Relaxed structures: Ba2LaPd4Sn3

In Ba2LaPd4Sn3, one Ba atom in 6 was replaced by Ca, Sr or Cs. All runs used one cell of 30 atoms, in which the atoms and the lattice relaxed.

Ba2LaPd4Sn3 (C222), relaxed in r2SCAN:
{"group": "C222", "cell": {"a": 6.806, "b": 6.823, "c": 11.135}, "sites": [["Ba", "4k", 0.25, 0.25, 0.271], ["La", "2a", 0, 0, 0], ["Pd", "2c", 0, 0.5, 0.5], ["Pd", "2d", 0, 0, 0.5], ["Pd", "4k", 0.25, 0.25, 0.8555], ["Sn", "2b", 0, 0.5, 0], ["Sn", "4k", 0.25, 0.25, 0.6121]]}

Ba2LaPd4Sn3 (C222), relaxed in PBEsol:
{"group": "C222", "cell": {"a": 6.724, "b": 6.75, "c": 10.998}, "sites": [["Ba", "4k", 0.25, 0.25, 0.2699], ["La", "2a", 0, 0, 0], ["Pd", "2c", 0, 0.5, 0.5], ["Pd", "2d", 0, 0, 0.5], ["Pd", "4k", 0.25, 0.25, 0.8569], ["Sn", "2b", 0, 0.5, 0], ["Sn", "4k", 0.25, 0.25, 0.6136]]}

Ba2LaPd4Sn3 (C222), relaxed in HSE06:
{"group": "C222", "cell": {"a": 6.817, "b": 6.827, "c": 11.127}, "sites": [["Ba", "4k", 0.25, 0.25, 0.271], ["La", "2a", 0, 0, 0], ["Pd", "2c", 0, 0.5, 0.5], ["Pd", "2d", 0, 0, 0.5], ["Pd", "4k", 0.25, 0.25, 0.853], ["Sn", "2b", 0, 0.5, 0], ["Sn", "4k", 0.25, 0.25, 0.6096]]}

Ca substituting for Ba in Ba2LaPd4Sn3 (C222), 1 in 6, relaxed in r2SCAN:
30
Lattice="4.8195 -4.7858 0 4.8069 9.5589 0 0 0 11.1063" pbc="T T T"
Sn 2.406 2.389 0.007
Sn 7.201 2.406 0.02
Sn 7.236 7.144 0.02
La 4.774 4.841 0.096
La 4.844 9.496 0.096
Pd 2.437 -0.034 1.61
Pd 7.194 0.026 1.61
Pd 7.219 4.775 1.588
Ba 4.822 -2.378 2.981
Ba 4.808 2.369 2.981
Ca 4.809 7.168 3.318
Sn 7.219 4.775 4.228
Sn 2.384 -0.026 4.291
Sn 2.427 4.804 4.291
Pd 4.815 -0.004 5.531
Pd 2.406 2.389 5.539
Pd 7.264 2.414 5.524
Pd 9.596 4.729 5.494
Pd 4.841 4.822 5.494
Pd 7.173 7.136 5.524
Sn 4.795 -2.409 6.768
Sn 4.836 2.4 6.768
Sn 4.809 7.168 6.817
Ba 2.387 0.007 8.079
Ba 2.424 4.771 8.079
Ba 7.219 4.775 8.139
Pd 4.836 -2.438 9.489
Pd 4.794 2.429 9.489
Pd 4.809 7.168 9.507
La 4.815 -0.004 11.004

Ca substituting for Ba in Ba2LaPd4Sn3 (C222), 1 in 6, relaxed in PBEsol:
30
Lattice="4.768 -4.7375 0 4.7487 9.4554 0 0 0 10.9753" pbc="T T T"
Sn 2.402 -2.388 0.015
Sn 2.378 2.362 0.009
Sn 7.121 2.375 0.015
La 4.722 4.78 0.086
La 4.782 9.399 0.086
Pd 2.411 -0.031 1.573
Pd 7.112 0.018 1.573
Pd 7.136 4.721 1.561
Ba 4.764 -2.36 2.934
Ba 4.759 2.347 2.934
Ca 4.752 7.09 3.243
Sn 2.366 -0.019 4.224
Sn 2.389 4.743 4.224
Sn 7.136 4.721 4.18
Pd 4.776 4.771 5.432
Pd 4.728 9.409 5.432
Pd 4.762 -0.007 5.468
Pd 2.378 2.362 5.48
Pd 7.184 2.376 5.462
Pd 7.087 7.066 5.462
Sn 4.74 -2.39 6.702
Sn 4.783 2.377 6.702
Sn 4.752 7.09 6.76
Ba 2.366 0.007 7.999
Ba 2.389 4.717 7.999
Ba 7.136 4.721 8.055
Pd 4.783 -2.418 9.39
Pd 4.74 2.405 9.39
Pd 4.752 7.09 9.413
La 4.762 -0.007 10.876

Ca substituting for Ba in Ba2LaPd4Sn3 (C222), 1 in 6, relaxed in HSE06:
30
Lattice="4.8251 -4.7866 0 4.8192 9.5673 0 0 0 11.0988" pbc="T T T"
Sn 2.411 2.391 0.012
Sn 7.221 2.407 0.02
Sn 7.244 7.156 0.02
La 4.794 4.837 0.071
La 4.846 9.512 0.071
Pd 2.426 -0.041 1.64
Pd 7.22 0.037 1.64
Pd 7.233 4.782 1.623
Ba 4.833 -2.391 2.981
Ba 4.814 2.387 2.981
Ca 4.82 7.175 3.268
Sn 2.407 -0.017 4.315
Sn 7.239 0.013 4.315
Sn 7.233 4.782 4.263
Pd 4.823 -0.002 5.545
Pd 2.411 2.391 5.543
Pd 7.277 2.409 5.521
Pd 4.838 4.838 5.475
Pd 7.189 7.154 5.521
Pd 4.803 9.512 5.475
Sn 4.8 -2.422 6.737
Sn 4.846 2.418 6.737
Sn 4.82 7.175 6.789
Ba 2.4 0.007 8.08
Ba 2.421 4.775 8.08
Ba 7.233 4.782 8.124
Pd 4.845 -2.429 9.459
Pd 4.801 2.425 9.459
Pd 4.82 7.175 9.472
La 4.823 -0.002 11.049

Sr substituting for Ba in Ba2LaPd4Sn3 (C222), 1 in 6, relaxed in r2SCAN:
30
Lattice="4.8161 -4.8064 0 4.8011 9.5977 0 0 0 11.1228" pbc="T T T"
Sn 2.403 2.398 0.011
Sn 7.222 2.398 0.025
La 4.801 4.812 0.015
Sn 7.201 7.19 0.025
La 4.806 9.582 0.015
Pd 2.396 -0.023 1.615
Pd 2.41 4.819 1.615
Pd 7.212 4.794 1.613
Ba 4.813 -2.41 3.002
Ba 4.81 2.4 3.002
Sr 4.804 7.197 3.133
Sn 2.4 -0.012 4.304
Sn 2.406 4.808 4.304
Sn 7.212 4.794 4.283
Pd 7.236 2.402 5.545
Pd 4.814 4.821 5.534
Pd 7.187 7.186 5.545
Pd 4.793 9.573 5.534
Pd 4.811 -0.005 5.554
Pd 2.403 2.398 5.554
Sn 4.802 -2.416 6.791
Sn 4.82 2.406 6.791
Sn 4.804 7.197 6.815
Ba 2.405 0.002 8.105
Ba 2.401 4.794 8.105
Ba 7.212 4.794 8.122
Pd 4.822 -2.412 9.509
Pd 4.8 2.401 9.509
Pd 4.804 7.197 9.511
La 4.811 -0.005 11.113

Sr substituting for Ba in Ba2LaPd4Sn3 (C222), 1 in 6, relaxed in PBEsol:
30
Lattice="4.7646 -4.7569 0 4.7411 9.4902 0 0 0 10.9919" pbc="T T T"
Sn 2.374 2.371 0.012
Sn 7.139 2.365 0.02
La 4.746 4.752 0.007
Sn 7.116 7.109 0.02
La 4.744 9.479 0.007
Pd 2.368 -0.02 1.577
Pd 7.127 4.737 1.579
Pd 2.381 4.761 1.577
Ba 4.756 -2.39 2.955
Ba 4.757 2.374 2.955
Sr 4.745 7.116 3.075
Sn 2.378 -0.008 4.236
Sn 7.135 -0.007 4.236
Sn 7.127 4.737 4.226
Pd 4.757 -0.008 5.492
Pd 2.374 2.371 5.492
Pd 7.154 2.366 5.482
Pd 4.751 4.767 5.47
Pd 7.101 7.108 5.482
Pd 4.739 9.465 5.47
Sn 4.748 -2.396 6.728
Sn 4.765 2.38 6.728
Sn 4.745 7.116 6.756
Ba 2.382 0.002 8.024
Ba 7.131 -0.018 8.024
Ba 7.127 4.737 8.038
Pd 4.768 -2.387 9.412
Pd 4.746 2.372 9.412
Pd 4.745 7.116 9.416
La 4.757 -0.008 10.988

Sr substituting for Ba in Ba2LaPd4Sn3 (C222), 1 in 6, relaxed in HSE06:
30
Lattice="4.8225 -4.8093 0 4.8129 9.6091 0 0 0 11.1124" pbc="T T T"
Sn 2.408 2.401 0.012
Sn 7.235 2.403 0.021
La 4.811 4.82 0.015
Sn 7.217 7.2 0.021
La 4.818 9.592 0.015
Pd 2.401 -0.025 1.641
Pd 7.238 0.019 1.641
Pd 7.226 4.801 1.641
Ba 4.823 -2.413 2.998
Ba 4.816 2.406 2.998
Sr 4.815 7.206 3.119
Sn 2.412 -0.007 4.327
Sn 7.227 0.001 4.327
Sn 7.226 4.801 4.308
Pd 7.247 2.403 5.54
Pd 4.82 4.83 5.521
Pd 7.205 7.199 5.54
Pd 4.809 9.582 5.521
Pd 4.819 -0.003 5.557
Pd 2.408 2.401 5.553
Sn 4.809 -2.422 6.76
Sn 4.829 2.416 6.76
Sn 4.815 7.206 6.782
Ba 2.409 0.003 8.099
Ba 2.407 4.8 8.099
Ba 7.226 4.801 8.112
Pd 4.831 -2.414 9.476
Pd 4.808 2.407 9.476
Pd 4.815 7.206 9.474
La 4.819 -0.003 11.111

Cs substituting for Ba in Ba2LaPd4Sn3 (C222), 1 in 6, relaxed in r2SCAN:
30
Lattice="4.8537 -4.8176 0 4.8388 9.6202 0 0 0 11.1377" pbc="T T T"
La 4.807 4.882 0.102
La 4.875 9.546 0.102
Pd 2.513 0.025 1.596
Pd 7.184 -0.035 1.596
Pd 7.268 4.805 1.607
Cs 4.841 7.214 2.89
Ba 4.854 -2.385 3.014
Ba 4.843 2.375 3.014
Sn 2.441 0.008 4.33
Sn 7.256 -0.018 4.33
Sn 7.268 4.805 4.376
Pd 4.876 -4.733 5.582
Pd 2.489 -2.396 5.592
Pd 4.849 -0.005 5.576
Pd 2.422 2.404 5.588
Pd 7.209 2.386 5.592
Pd 4.822 4.723 5.582
Sn 4.841 7.214 6.729
Sn 4.877 -2.366 6.86
Sn 4.821 2.356 6.86
Ba 2.377 -0.031 8.121
Ba 2.467 4.839 8.121
Ba 7.268 4.805 8.127
Pd 4.871 -2.475 9.549
Pd 4.826 2.465 9.549
Pd 4.841 7.214 9.493
La 4.849 -0.005 11.03
Sn 2.498 -2.439 11.088
Sn 2.422 2.404 11.118
Sn 7.2 2.429 11.088

Cs substituting for Ba in Ba2LaPd4Sn3 (C222), 1 in 6, relaxed in PBEsol:
30
Lattice="4.8022 -4.766 0 4.7781 9.5078 0 0 0 10.9827" pbc="T T T"
La 4.74 4.834 0.126
La 4.824 9.423 0.126
Pd 2.495 0.012 1.559
Pd 7.093 -0.029 1.559
Pd 7.183 4.746 1.56
Cs 4.782 7.129 2.846
Ba 4.807 -2.345 2.954
Ba 4.781 2.329 2.954
Sn 2.396 -0.003 4.255
Sn 7.183 4.746 4.27
Sn 2.391 4.753 4.255
Pd 4.806 -4.661 5.504
Pd 2.481 -2.382 5.516
Pd 4.794 -0.008 5.485
Pd 2.393 2.375 5.509
Pd 7.107 2.366 5.516
Pd 4.783 4.645 5.504
Sn 4.782 7.129 6.629
Sn 4.835 -2.326 6.797
Sn 4.754 2.309 6.797
Ba 2.333 -0.04 8.017
Ba 7.183 4.746 8.026
Ba 2.453 4.79 8.017
Pd 4.822 -2.462 9.447
Pd 4.766 2.446 9.447
Pd 4.782 7.129 9.367
La 4.794 -0.008 10.833
Sn 2.468 -2.417 10.939
Sn 7.121 2.401 10.939
Sn 2.393 2.375 10.974

Cs substituting for Ba in Ba2LaPd4Sn3 (C222), 1 in 6, relaxed in HSE06:
30
Lattice="4.8582 -4.8178 0 4.8496 9.6269 0 0 0 11.141" pbc="T T T"
La 4.824 4.877 0.081
La 4.878 9.562 0.081
Pd 2.507 0.028 1.622
Pd 7.204 -0.034 1.622
Pd 7.28 4.811 1.642
Cs 4.851 7.219 2.889
Ba 4.859 -2.391 3.021
Ba 4.851 2.385 3.021
Sn 2.45 0.01 4.353
Sn 7.261 -0.015 4.353
Sn 7.28 4.811 4.426
Pd 4.894 -4.733 5.589
Pd 2.487 -2.388 5.594
Pd 4.855 -0.003 5.575
Pd 2.426 2.406 5.59
Pd 7.223 2.382 5.594
Pd 4.817 4.728 5.589
Sn 4.851 7.219 6.7
Sn 4.879 -2.365 6.833
Sn 4.831 2.359 6.833
Ba 2.387 -0.031 8.125
Ba 2.465 4.843 8.125
Ba 7.28 4.811 8.132
Pd 4.874 -2.468 9.52
Pd 4.837 2.462 9.52
Pd 4.851 7.219 9.466
Sn 2.499 -2.435 11.091
La 4.855 -0.003 11.058
Sn 2.426 2.406 11.118
Sn 7.212 2.429 11.091
